Y3Cu3PdGa4 (Imm2)

Y3Cu3PdGa4 was built from Y3Pd4Ga4 (Immm) by replacing 75% of the Pd by Cu in an ordered pattern.

Method
The geometry is from r2SCAN (VASP, 500 eV cutoff) under symmetry constraints. Values from the machine-learned potential PET-MAD-S 1.6 follow a separate relaxation.

Computing times, on virtual CPUs of a shared Intel Xeon server
Method | k-points | One run
r2SCAN (VASP) | 7×7×7 | not given
r2SCAN (GPAW) | 7×7×7 | 11 min on 8 CPUs
PET-MAD-S 1.6 | n/a | under 1 s on 1 CPU
One run is the wall time to compute the 11-atom cell from scratch, at fixed geometry with those k-points, plus any analysis of its bands, orbitals and charges, which differs between methods.

The density of states is a broadened average over interpolated bands, and can be 20% or more from the value at the Fermi level itself.

Structure
The crystal is orthorhombic, Imm2 (No. 44), with a = 4.089 Å, b = 14.248 Å, c = 6.835 Å. Its sites are Ga 4d (0, 0.3304, 0.690), 4d (0, 0.3269, 0.308); Y 2a (0, 0, 0.001), 4d (0, 0.1269, 0.499); Cu 2b (1/2, 0, 0.309), 4d (0, 0.2177, 0.000); Pd 2b (0, 1/2, 0.196).

Properties
Property | r2SCAN | PET-MAD-S 1.6
Formation energy (eV/atom) | −0.583 | −0.613
Volume per atom (Å³) | 18.10 | 18.03
Bulk modulus (GPa) | n/a | 89
Density of states within 0.4 eV of E_F (states/eV per atom) | 0.53 | n/a

It has no band gap in r2SCAN.

Stability
At 0 K, PET-MAD-S 1.6 finds no imaginary vibration in a supercell of 44 atoms.